Relaxed structures: AlCu

In AlCu, every Cu atom was replaced by Ru, Rh or Ag. Each began in the structure of AlCu, and the atoms and the lattice relaxed within its symmetry.

AlCu (P21/m), relaxed in LDA (VASP):
{"group": "P2_1/m", "cell": {"a": 2.819, "b": 3.943, "c": 4.867, "beta": 106.57}, "sites": [["Al", "2e", 0.3435, 0.75, 0.6838], ["Cu", "2e", 0.076, 0.75, 0.1523]]}

AlCu (P21/m), relaxed in BEEF-vdW (VASP):
{"group": "P2_1/m", "cell": {"a": 2.863, "b": 4.049, "c": 5.002, "beta": 106.33}, "sites": [["Al", "2e", 0.3412, 0.75, 0.6783], ["Cu", "2e", 0.0762, 0.75, 0.1522]]}

AlCu (P21/m), relaxed in r2SCAN+SOC (our DFT code):
{"group": "P2_1/m", "cell": {"a": 2.818, "b": 3.991, "c": 4.93, "beta": 106.37}, "sites": [["Al", "2e", 0.3413, 0.75, 0.6794], ["Cu", "2e", 0.0753, 0.75, 0.1504]]}

AlCu (P21/m), relaxed in HSE06 (our DFT code):
{"group": "P2_1/m", "cell": {"a": 2.831, "b": 4.049, "c": 4.924, "beta": 104.49}, "sites": [["Al", "2e", 0.3564, 0.75, 0.6779], ["Cu", "2e", 0.0801, 0.75, 0.1501]]}

AlRu (P4/mmm), relaxed in BEEF-vdW (VASP):
{"group": "P4/mmm", "cell": {"a": 3.011, "c": 3.007}, "sites": [["Al", "1b", 0, 0, 0.5], ["Ru", "1c", 0.5, 0.5, 0]]}

AlRu (P4/mmm), relaxed in r2SCAN+SOC (our DFT code):
{"group": "P4/mmm", "cell": {"a": 2.984, "c": 2.98}, "sites": [["Al", "1b", 0, 0, 0.5], ["Ru", "1c", 0.5, 0.5, 0]]}

AlRu (P4/mmm), relaxed in HSE06 (our DFT code):
{"group": "P4/mmm", "cell": {"a": 2.972, "c": 2.974}, "sites": [["Al", "1b", 0, 0, 0.5], ["Ru", "1c", 0.5, 0.5, 0]]}

AlRh (Cmmm), relaxed in r2SCAN (our DFT code):
{"group": "Cmmm", "cell": {"a": 4.209, "b": 4.21, "c": 2.98}, "sites": [["Al", "2c", 0, 0.5, 0.5], ["Rh", "2a", 0, 0, 0]]}

AlRh (started in Cmmm), relaxed in PBEsol (our DFT code):
{"group": "Pm-3m", "cell": {"a": 2.972}, "sites": [["Al", "1a", 0, 0, 0], ["Rh", "1b", 0.5, 0.5, 0.5]]}

AlRh (Cmmm), relaxed in LDA (VASP):
{"group": "Cmmm", "cell": {"a": 4.175, "b": 4.176, "c": 2.955}, "sites": [["Al", "2c", 0, 0.5, 0.5], ["Rh", "2a", 0, 0, 0]]}

AlRh (started in Cmmm), relaxed in BEEF-vdW (VASP):
{"group": "P4/mmm", "cell": {"a": 3.009, "c": 3.011}, "sites": [["Al", "1b", 0, 0, 0.5], ["Rh", "1c", 0.5, 0.5, 0]]}

AlRh (Cmmm), relaxed in r2SCAN+SOC (our DFT code):
{"group": "Cmmm", "cell": {"a": 4.21, "b": 4.211, "c": 2.98}, "sites": [["Al", "2c", 0, 0.5, 0.5], ["Rh", "2a", 0, 0, 0]]}

AlRh (started in Cmmm), relaxed in HSE06 (our DFT code):
{"group": "P4/mmm", "cell": {"a": 2.973, "c": 2.96}, "sites": [["Al", "1b", 0, 0, 0.5], ["Rh", "1c", 0.5, 0.5, 0]]}

AlAg (Pmmn), relaxed in r2SCAN (our DFT code):
{"group": "Pmmn", "origin": 2, "cell": {"a": 3.042, "b": 3.924, "c": 5.479}, "sites": [["Ag", "2a", 0.25, 0.25, 0.1413], ["Al", "2a", 0.25, 0.25, 0.6341]]}

AlAg (Pmmn), relaxed in LDA (VASP):
{"group": "Pmmn", "origin": 2, "cell": {"a": 3.031, "b": 3.855, "c": 5.373}, "sites": [["Ag", "2a", 0.25, 0.25, 0.1426], ["Al", "2a", 0.25, 0.25, 0.6386]]}

AlAg (Pmmn), relaxed in BEEF-vdW (VASP):
{"group": "Pmmn", "origin": 2, "cell": {"a": 3.09, "b": 3.978, "c": 5.581}, "sites": [["Ag", "2a", 0.25, 0.25, 0.1413], ["Al", "2a", 0.25, 0.25, 0.6316]]}

AlAg (Pmmn), relaxed in r2SCAN+SOC (our DFT code):
{"group": "Pmmn", "origin": 2, "cell": {"a": 3.043, "b": 3.922, "c": 5.477}, "sites": [["Ag", "2b", 0.25, 0.75, 0.8587], ["Al", "2b", 0.25, 0.75, 0.3658]]}

AlAg (Pmmn), relaxed in HSE06 (our DFT code):
{"group": "Pmmn", "origin": 2, "cell": {"a": 3.142, "b": 3.836, "c": 5.531}, "sites": [["Ag", "2b", 0.25, 0.75, 0.8584], ["Al", "2b", 0.25, 0.75, 0.3665]]}

AlRu (P21/m), held on the lattice of AlCu, relaxed in r2SCAN (our DFT code):
{"group": "P2_1/m", "cell": {"a": 2.82, "b": 3.991, "c": 4.93, "beta": 106.45}, "sites": [["Al", "2e", 0.0888, 0.75, 0.6797], ["Ru", "2e", 0.3587, 0.75, 0.2141]]}

AlRu (P21/m), held on the lattice of AlCu, relaxed in PBEsol (our DFT code):
{"group": "P2_1/m", "cell": {"a": 2.837, "b": 3.981, "c": 4.912, "beta": 106.52}, "sites": [["Al", "2e", 0.0885, 0.75, 0.6804], ["Ru", "2e", 0.3592, 0.75, 0.2134]]}

AlRu (P21/m), held on the lattice of AlCu, relaxed in LDA (VASP):
{"group": "P2_1/m", "cell": {"a": 2.819, "b": 3.944, "c": 4.867, "beta": 106.58}, "sites": [["Al", "2e", 0.0889, 0.75, 0.6812], ["Ru", "2e", 0.3595, 0.75, 0.2141]]}

AlRu (P21/m), held on the lattice of AlCu, relaxed in BEEF-vdW (VASP):
{"group": "P2_1/m", "cell": {"a": 2.863, "b": 4.049, "c": 5.002, "beta": 106.34}, "sites": [["Al", "2e", 0.0881, 0.75, 0.6798], ["Ru", "2e", 0.3596, 0.75, 0.2135]]}

AlRu (P21/m), held on the lattice of AlCu, relaxed in r2SCAN+SOC (our DFT code):
{"group": "P2_1/m", "cell": {"a": 2.818, "b": 3.991, "c": 4.93, "beta": 106.38}, "sites": [["Al", "2e", 0.0883, 0.75, 0.6795], ["Ru", "2e", 0.3591, 0.75, 0.2136]]}

AlRu (P21/m), held on the lattice of AlCu, relaxed in HSE06 (our DFT code):
{"group": "P2_1/m", "cell": {"a": 2.832, "b": 4.048, "c": 4.923, "beta": 104.48}, "sites": [["Al", "2e", 0.0764, 0.75, 0.685], ["Ru", "2e", 0.3885, 0.75, 0.2253]]}
